Relaxed structures from a DFT study of Sc on Si's site in SiC (F-43m)

They can include metastable forms and reference structures, such as a clean host or a free molecule. Learned potentials proposed many of the starting structures, and made any amorphous part.

A periodic cell (C36ScSi35, charge -1), relaxed in r2SCAN:
72
Lattice="0 -4.3567 8.7134 8.7134 0 4.3567 -4.3567 8.7134 0" pbc="T T T"
C -1.084 3.267 1.089
C 1.218 1.211 1.213
Si 2.203 0.017 2.198
Si 0.026 2.201 2.193
Si -2.176 4.356 2.177
Si 2.185 4.364 2.185
Si 0.001 6.536 2.179
C 1.095 -1.089 3.267
C -1.082 1.098 3.253
C 3.299 1.091 3.296
C 1.096 3.295 3.289
C -1.089 5.446 3.267
C 3.26 5.455 3.274
C 1.09 7.623 3.272
Si 0.004 0.014 4.337
Si -2.172 2.174 4.349
Si 6.518 2.204 4.338
Si 4.374 0.003 4.371
Si 2.188 2.187 4.359
Si 0.001 4.356 4.359
Si 4.346 4.377 4.36
Si -2.179 6.534 4.357
Si 2.158 6.521 4.381
C 3.271 -1.091 5.446
C 1.097 1.089 5.439
C -1.073 3.258 5.419
C -3.269 5.442 5.444
C 5.457 1.093 5.454
C 3.269 3.275 5.453
C 1.062 5.427 5.456
C 5.447 5.446 5.452
C 3.152 7.502 5.57
Si -0.017 -2.158 6.51
Si 4.349 -2.184 6.541
Si 2.181 -0.002 6.533
Si 0.001 2.171 6.528
Si 4.36 2.18 6.536
Si -2.168 4.333 6.514
Si 2.172 4.356 6.543
Si 6.524 -0.016 6.554
Si 4.342 6.517 6.559
C -3.149 3.142 7.508
C 1.099 -1.099 7.619
C 5.417 -1.093 7.636
C -1.062 1.06 7.623
C 3.264 1.092 7.622
C 1.082 3.26 7.624
C 5.448 3.266 7.626
C -1.104 5.439 7.616
C 3.266 5.417 7.654
Sc -0.003 -4.35 8.712
Si 2.201 -2.163 8.729
Si 6.525 -2.179 8.711
Si 0.014 -0.016 8.711
Si 4.356 0.001 8.712
Si -2.16 2.156 8.698
Si 2.177 2.178 8.717
Si 4.355 4.342 8.729
Si -0.02 4.354 8.701
C 5.411 -3.27 9.777
C 3.285 -1.059 9.804
C 7.626 -1.063 9.767
C 1.09 1.086 9.804
C 5.449 1.074 9.772
C -1.091 3.263 9.802
C 3.265 3.257 9.814
Si 4.356 -2.167 10.893
Si 6.536 0.005 10.881
Si 4.374 2.157 10.88
Si 2.155 4.374 10.874
C 7.498 -3.14 11.853
C 5.422 -1.054 11.983

A periodic cell (C36ScSi35, atomic moments summing to 0.6 μB), relaxed in r2SCAN:
72
Lattice="0 -4.3567 8.7134 8.7134 0 4.3567 -4.3567 8.7134 0" pbc="T T T"
C -1.084 3.265 1.092
C 1.244 1.223 1.239
Si 2.211 0 2.208
Si 0.017 2.2 2.207
Si -2.18 4.356 2.181
Si 2.185 4.366 2.19
Si 0 6.527 2.181
C 1.096 -1.094 3.268
C -1.085 1.092 3.258
C 3.3 1.091 3.298
C 1.104 3.291 3.292
C -1.088 5.44 3.269
C 3.266 5.456 3.275
C 1.089 7.617 3.273
Si 0.01 0.009 4.34
Si 4.371 -0.006 4.372
Si -2.173 2.175 4.35
Si 2.19 2.181 4.366
Si 6.499 2.215 4.358
Si 0 4.354 4.361
Si 4.347 4.375 4.366
Si -2.176 6.53 4.356
Si 2.166 6.519 4.386
C 3.272 -1.096 5.447
C 1.098 1.084 5.442
C -1.072 3.254 5.422
C -3.265 5.436 5.444
C 5.451 1.091 5.454
C 3.27 3.273 5.454
C 1.068 5.424 5.456
C 5.449 5.446 5.451
C 3.166 7.519 5.557
Si 0.003 -2.147 6.49
Si 2.186 -0.005 6.531
Si 0.004 2.166 6.53
Si 4.357 2.179 6.54
Si -2.163 4.328 6.518
Si 2.174 4.351 6.544
Si -0.004 6.525 6.538
Si 6.525 -0.02 6.553
Si 4.343 6.518 6.552
C -3.159 3.157 7.521
C 1.099 -1.101 7.622
C 5.419 -1.092 7.634
C -1.063 1.06 7.624
C 3.265 1.089 7.623
C 1.083 3.258 7.625
C 5.448 3.264 7.626
C -1.096 5.438 7.622
C 3.268 5.419 7.649
Sc -0.017 -4.29 8.693
Si 2.211 -2.161 8.725
Si 6.527 -2.183 8.701
Si 0.013 -0.013 8.713
Si 4.357 0.001 8.711
Si -2.164 2.157 8.698
Si 2.176 2.17 8.714
Si -0.016 4.341 8.704
Si 4.354 4.34 8.723
C 5.411 -3.26 9.776
C 3.286 -1.056 9.811
C 7.615 -1.063 9.766
C 1.091 1.083 9.806
C 5.447 1.078 9.774
C -1.09 3.257 9.805
C 3.264 3.255 9.808
Si 4.352 -2.171 10.895
Si 6.537 0.012 10.88
Si 4.376 2.161 10.883
Si 2.137 4.345 10.857
C 7.439 -3.093 11.795
C 5.421 -1.052 11.971

A periodic cell (C72ScSi71, charge -1), relaxed in r2SCAN:
144
Lattice="-8.7134 -6.535 6.535 -8.7134 -6.535 -6.535 8.7134 -6.535 6.535" pbc="T T T"
Si -6.516 -6.512 -4.337
C -7.625 -7.623 -3.269
C -5.419 -5.442 -3.238
Si -10.895 -8.72 -2.174
Si -6.539 -8.709 -2.181
Si -8.713 -6.535 -2.183
Si -4.348 -6.531 -2.166
C -11.984 -9.804 -1.086
C -7.621 -9.806 -1.087
C -3.295 -9.772 -1.093
C -9.799 -7.628 -1.09
C -5.455 -7.615 -1.088
C -3.259 -5.447 -1.081
Si -10.897 -10.893 0.001
Si -6.53 -10.893 -0.001
Si -2.197 -10.871 -0.023
Si -8.713 -8.717 0
Si -4.366 -8.7 -0.003
Si 0 -8.717 0
Si -6.546 -6.535 0
Si -2.169 -6.535 0
Si -4.366 -4.369 0.003
Si 0 -4.352 0
Si -2.197 -2.198 0.023
Sc 0.001 0 0
C -11.986 -11.98 1.09
C -7.621 -11.988 1.081
C -3.265 -11.981 1.089
C -9.805 -9.806 1.087
C -5.442 -9.804 1.086
C -1.088 -9.803 1.088
C -7.628 -7.628 1.09
C -3.259 -7.622 1.081
C 1.085 -7.624 1.093
C -5.455 -5.454 1.087
C -1.086 -5.445 1.093
C -3.295 -3.297 1.093
C 1.088 -3.267 1.089
C 1.215 -11.853 1.216
C -1.215 -1.216 1.216
Si -10.897 -13.069 2.176
Si -6.53 -13.071 2.176
Si -2.197 -13.093 2.198
Si -13.067 -10.884 2.185
Si -8.713 -10.904 2.165
Si -4.352 -10.894 2.175
Si 0.023 -10.872 2.197
Si -10.887 -8.71 2.181
Si -6.532 -8.72 2.174
Si -2.174 -8.715 2.174
Si 2.182 -8.708 2.185
Si -8.714 -6.535 2.183
Si -4.348 -6.538 2.166
Si 0 -6.535 2.183
Si -2.182 -4.361 2.185
Si 2.174 -4.354 2.175
Si -0.023 -2.198 2.198
C -7.625 -9.832 3.238
C -5.419 -7.628 3.238
C -11.984 -14.156 3.266
C -7.622 -14.157 3.263
C -3.294 -14.163 3.297
C -9.805 -11.983 3.263
C -5.442 -11.984 3.266
C -1.088 -11.981 3.266
C -11.975 -9.799 3.271
C -3.261 -9.805 3.264
C 1.088 -9.772 3.297
C -9.801 -7.623 3.269
C -1.092 -7.621 3.271
C 3.271 -7.62 3.269
C -3.271 -5.449 3.269
C 1.092 -5.448 3.272
C -1.088 -3.297 3.297
C 3.261 -3.264 3.264
Si -10.895 -15.244 4.35
Si -8.691 -8.733 4.338
Si -4.354 -8.72 4.35
Si -6.517 -6.558 4.337
Si -6.539 -15.25 4.361
Si -8.713 -13.07 4.352
Si -4.366 -13.073 4.369
Si -10.888 -10.889 4.36
Si -6.532 -10.896 4.35
Si -2.174 -10.895 4.354
Si 2.181 -10.885 4.361
Si 0 -8.7 4.37
Si 4.362 -8.71 4.36
Si -2.184 -6.536 4.359
Si 2.183 -6.534 4.359
Si -4.362 -4.359 4.36
Si -0.001 -4.369 4.37
Si 4.353 -4.349 4.35
C -7.498 -7.752 5.319
C -7.625 -16.338 5.446
C -9.799 -14.159 5.442
C -7.628 -11.98 5.442
C -3.258 -11.989 5.447
C 1.085 -11.976 5.445
C -9.802 -9.802 5.447
C -5.419 -9.832 5.442
C -1.092 -9.798 5.448
C 3.271 -9.801 5.449
C -3.272 -7.625 5.444
C 5.448 -7.624 5.446
C -5.449 -5.446 5.446
C 3.272 -5.444 5.445
C -5.455 -14.157 5.454
C 1.092 -7.616 5.454
C -1.092 -5.453 5.453
Si -4.347 -15.236 6.538
Si -6.545 -13.07 6.535
Si -2.168 -13.07 6.535
Si -4.347 -10.904 6.532
Si 0 -10.887 6.535
Si -6.516 -8.733 6.512
Si -2.184 -8.711 6.534
Si 2.183 -8.711 6.536
Si -4.365 -6.535 6.535
Si 0 -6.535 6.535
Si 4.364 -6.534 6.535
Si -6.516 -17.407 6.558
C -5.419 -16.308 7.628
C -3.258 -14.151 7.623
C -5.455 -11.982 7.616
C -1.086 -11.976 7.625
C -3.271 -9.801 7.621
C 1.092 -9.798 7.622
C -5.449 -7.624 7.624
C -1.092 -7.616 7.616
C 3.272 -7.625 7.625
Si -4.366 -13.067 8.701
Si -2.182 -10.885 8.709
Si 2.174 -10.895 8.715
Si -4.362 -8.71 8.71
Si -0.001 -8.7 8.7
Si 4.353 -8.72 8.72
C -3.295 -11.977 9.773
C 1.088 -11.982 9.803
C -1.088 -9.773 9.773
C 3.261 -9.805 9.806
Si -2.197 -13.047 10.872
Si -0.022 -10.872 10.872
C -1.215 -11.854 11.854

A periodic cell (C36ScSi35, charge -1), relaxed in HSE06:
72
Lattice="0 -4.3567 8.7134 8.7134 0 4.3567 -4.3567 8.7134 0" pbc="T T T"
C -1.084 3.267 1.089
C 1.219 1.212 1.217
Si 2.205 0.024 2.2
Si 0.03 2.203 2.196
Si -2.176 4.358 2.176
Si 2.186 4.368 2.188
Si 0.001 6.538 2.18
C -1.081 1.095 3.25
C 1.094 -1.089 3.263
C 3.3 1.094 3.299
C 1.1 3.297 3.291
C -1.089 5.446 3.267
C 3.263 5.459 3.276
C 1.092 7.625 3.272
Si 0.003 0.012 4.336
Si -2.169 2.173 4.346
Si 6.516 2.206 4.334
Si 4.373 0.002 4.371
Si 2.188 2.187 4.362
Si 0.001 4.355 4.358
Si 4.347 4.378 4.361
Si -2.181 6.535 4.356
Si 2.156 6.519 4.386
C 3.269 -1.092 5.447
C 1.096 1.087 5.439
C -1.07 3.256 5.417
C -3.267 5.441 5.446
C 5.457 1.093 5.453
C 3.27 3.276 5.455
C 1.06 5.423 5.457
C 5.447 5.45 5.45
C 3.149 7.5 5.572
Si -0.022 -2.159 6.508
Si 2.179 -0.003 6.533
Si 0.003 2.169 6.528
Si 4.362 2.182 6.536
Si -2.165 4.328 6.513
Si 2.171 4.354 6.546
Si -0.009 6.527 6.541
Si 6.52 -0.022 6.554
Si 4.336 6.514 6.56
C -3.146 3.14 7.505
C 1.098 -1.102 7.62
C 5.413 -1.095 7.638
C -1.059 1.056 7.62
C 3.265 1.092 7.62
C 1.08 3.26 7.627
C 5.449 3.268 7.626
C -1.106 5.439 7.619
C 3.265 5.414 7.656
Sc -0.002 -4.351 8.712
Si 2.201 -2.162 8.736
Si 6.523 -2.18 8.71
Si 0.015 -0.016 8.71
Si 4.356 0.003 8.711
Si -2.157 2.154 8.691
Si 2.177 2.177 8.717
Si 4.355 4.343 8.73
Si -0.021 4.355 8.703
C 5.408 -3.267 9.777
C 3.284 -1.055 9.805
C 7.625 -1.064 9.764
C 1.09 1.087 9.805
C 5.452 1.073 9.769
C -1.093 3.262 9.803
C 3.264 3.258 9.814
Si 4.354 -2.164 10.893
Si 6.537 0.003 10.879
Si 4.38 2.157 10.875
Si 2.153 4.38 10.871
C 7.495 -3.138 11.851
C 5.421 -1.052 11.981

A periodic cell (C36ScSi35, net moment 1 μB), relaxed in HSE06:
72
Lattice="0 -4.3567 8.7134 8.7134 0 4.3567 -4.3567 8.7134 0" pbc="T T T"
C -1.08 3.265 1.097
C 1.2 1.187 1.196
Si 2.2 0.011 2.194
Si 0.031 2.193 2.202
Si -2.176 4.358 2.189
Si 2.186 4.359 2.188
Si 0 6.525 2.179
C 1.099 -1.092 3.27
C -1.082 1.094 3.261
C 3.296 1.087 3.293
C 1.102 3.287 3.29
C -1.083 5.44 3.273
C 3.266 5.449 3.275
C 1.092 7.616 3.276
Si 0.015 0.016 4.337
Si 4.369 0.001 4.369
Si -2.168 2.174 4.355
Si 2.192 2.182 4.364
Si 6.482 2.239 4.389
Si 0.008 4.35 4.363
Si 4.345 4.378 4.372
Si -2.168 6.534 4.354
Si 2.167 6.513 4.387
C 3.277 -1.095 5.448
C 1.102 1.084 5.445
C -1.069 3.255 5.426
C -3.26 5.437 5.447
C 5.455 1.087 5.459
C 3.274 3.269 5.457
C 1.071 5.424 5.458
C 5.451 5.443 5.456
C 3.175 7.522 5.551
Si 0.032 -2.123 6.474
Si 2.192 -0.002 6.533
Si 0.006 2.167 6.532
Si 4.359 2.18 6.547
Si -2.158 4.327 6.522
Si 2.177 4.351 6.547
Si -0.001 6.526 6.541
Si 6.531 -0.021 6.56
Si 4.349 6.522 6.555
C -3.167 3.162 7.531
C 1.105 -1.1 7.625
C 5.424 -1.096 7.636
C -1.064 1.063 7.627
C 3.271 1.084 7.627
C 1.088 3.256 7.628
C 5.451 3.264 7.632
C -1.095 5.438 7.621
C 3.271 5.421 7.65
Si 2.207 -2.171 8.735
Si 6.53 -2.182 8.703
Si 0.013 -0.012 8.713
Si 4.361 -0.004 8.716
Si -2.164 2.16 8.704
Si 2.178 2.166 8.714
Si -0.019 4.341 8.699
Si 4.358 4.344 8.725
C 5.415 -3.261 9.778
C 3.285 -1.066 9.807
C 7.618 -1.063 9.769
C 1.093 1.08 9.806
C 5.452 1.074 9.779
C -1.086 3.258 9.806
C 3.27 3.251 9.811
Si 2.121 4.323 10.838
Si 4.349 -2.171 10.895
Si 6.54 0.012 10.885
Si 4.38 2.152 10.886
C 7.405 -3.05 11.761
C 5.423 -1.056 11.974
Sc 8.658 -4.293 13.013

A periodic cell (C36ScSi35, charge -1), relaxed in DD-RSH-CAM:
72
Lattice="0 -4.3567 8.7134 8.7134 0 4.3567 -4.3567 8.7134 0" pbc="T T T"
C -1.083 3.266 1.088
C 1.219 1.212 1.216
Si 2.206 0.025 2.201
Si 0.031 2.204 2.196
Si -2.176 4.358 2.175
Si 2.186 4.369 2.188
Si 0.001 6.539 2.18
C -1.081 1.095 3.249
C 1.093 -1.088 3.262
C 3.301 1.094 3.3
C 1.1 3.298 3.292
C -1.089 5.447 3.267
C 3.263 5.46 3.276
C 1.093 7.625 3.273
Si 0.003 0.012 4.335
Si -2.169 2.173 4.345
Si 6.516 2.207 4.333
Si 4.373 0.003 4.371
Si 2.188 2.187 4.362
Si 0.001 4.355 4.358
Si 4.347 4.378 4.361
Si -2.181 6.535 4.356
Si 2.155 6.518 4.387
C 3.269 -1.092 5.447
C 1.097 1.087 5.439
C -1.07 3.255 5.416
C -3.268 5.441 5.446
C 5.458 1.092 5.452
C 3.27 3.276 5.455
C 1.059 5.422 5.457
C 5.447 5.451 5.45
C 3.149 7.5 5.572
Si -0.023 -2.158 6.507
Si 2.179 -0.004 6.534
Si 0.003 2.169 6.528
Si 4.362 2.182 6.536
Si -2.164 4.327 6.512
Si 2.171 4.354 6.546
Si -0.01 6.527 6.541
Si 6.519 -0.023 6.555
Si 4.335 6.514 6.56
C -3.146 3.14 7.505
C 1.098 -1.103 7.62
C 5.412 -1.095 7.638
C -1.058 1.056 7.62
C 3.265 1.092 7.62
C 1.08 3.26 7.627
C 5.45 3.268 7.626
C -1.108 5.439 7.619
C 3.265 5.414 7.657
Sc -0.002 -4.351 8.712
Si 2.202 -2.161 8.738
Si 6.523 -2.18 8.71
Si 0.015 -0.016 8.71
Si 4.356 0.003 8.712
Si -2.156 2.154 8.69
Si 2.177 2.177 8.717
Si 4.355 4.342 8.73
Si -0.021 4.355 8.703
C 5.407 -3.267 9.776
C 3.285 -1.054 9.806
C 7.625 -1.063 9.764
C 1.09 1.087 9.805
C 5.452 1.072 9.768
C -1.094 3.263 9.802
C 3.264 3.258 9.815
Si 4.354 -2.164 10.893
Si 6.537 0.003 10.879
Si 4.381 2.156 10.875
Si 2.152 4.381 10.871
C 7.495 -3.139 11.852
C 5.42 -1.051 11.982

A periodic cell (C36ScSi35, net moment 1 μB), relaxed in DD-RSH-CAM:
72
Lattice="0 -4.3567 8.7134 8.7134 0 4.3567 -4.3567 8.7134 0" pbc="T T T"
C -1.08 3.265 1.097
C 1.2 1.187 1.196
Si 2.2 0.011 2.194
Si 0.032 2.193 2.203
Si -2.176 4.359 2.189
Si 2.186 4.359 2.188
Si 0 6.525 2.179
C 1.098 -1.091 3.27
C -1.082 1.094 3.26
C 3.296 1.087 3.293
C 1.102 3.287 3.291
C -1.082 5.44 3.273
C 3.266 5.449 3.275
C 1.092 7.616 3.276
Si 0.015 0.016 4.337
Si 4.37 0.001 4.369
Si -2.168 2.174 4.355
Si 2.192 2.182 4.364
Si 6.481 2.239 4.389
Si 0.008 4.35 4.363
Si 4.345 4.378 4.372
Si -2.168 6.534 4.354
Si 2.167 6.512 4.387
C 3.277 -1.095 5.448
C 1.102 1.084 5.445
C -1.069 3.255 5.426
C -3.26 5.437 5.447
C 5.455 1.087 5.46
C 3.274 3.269 5.457
C 1.071 5.424 5.458
C 5.451 5.444 5.455
C 3.175 7.522 5.55
Si 0.032 -2.122 6.474
Si 2.192 -0.002 6.533
Si 0.006 2.167 6.532
Si 4.359 2.18 6.548
Si -2.158 4.326 6.522
Si 2.177 4.351 6.547
Si -0.001 6.526 6.541
Si 6.531 -0.021 6.56
Si 4.349 6.522 6.555
C -3.167 3.162 7.531
C 1.105 -1.1 7.626
C 5.424 -1.096 7.637
C -1.064 1.062 7.627
C 3.271 1.084 7.627
C 1.088 3.255 7.628
C 5.451 3.264 7.632
C -1.095 5.438 7.621
C 3.272 5.42 7.65
Si 2.207 -2.171 8.736
Si 6.531 -2.182 8.703
Si 0.013 -0.012 8.713
Si 4.362 -0.004 8.716
Si -2.164 2.16 8.703
Si 2.178 2.165 8.714
Si -0.02 4.341 8.699
Si 4.357 4.344 8.725
C 5.414 -3.261 9.777
C 3.285 -1.065 9.807
C 7.617 -1.063 9.769
C 1.093 1.08 9.806
C 5.452 1.074 9.779
C -1.086 3.258 9.806
C 3.27 3.251 9.811
Si 2.12 4.323 10.837
Si 4.349 -2.171 10.895
Si 6.54 0.012 10.885
Si 4.38 2.152 10.885
C 7.405 -3.05 11.761
C 5.422 -1.056 11.974
Sc 8.657 -4.293 13.013
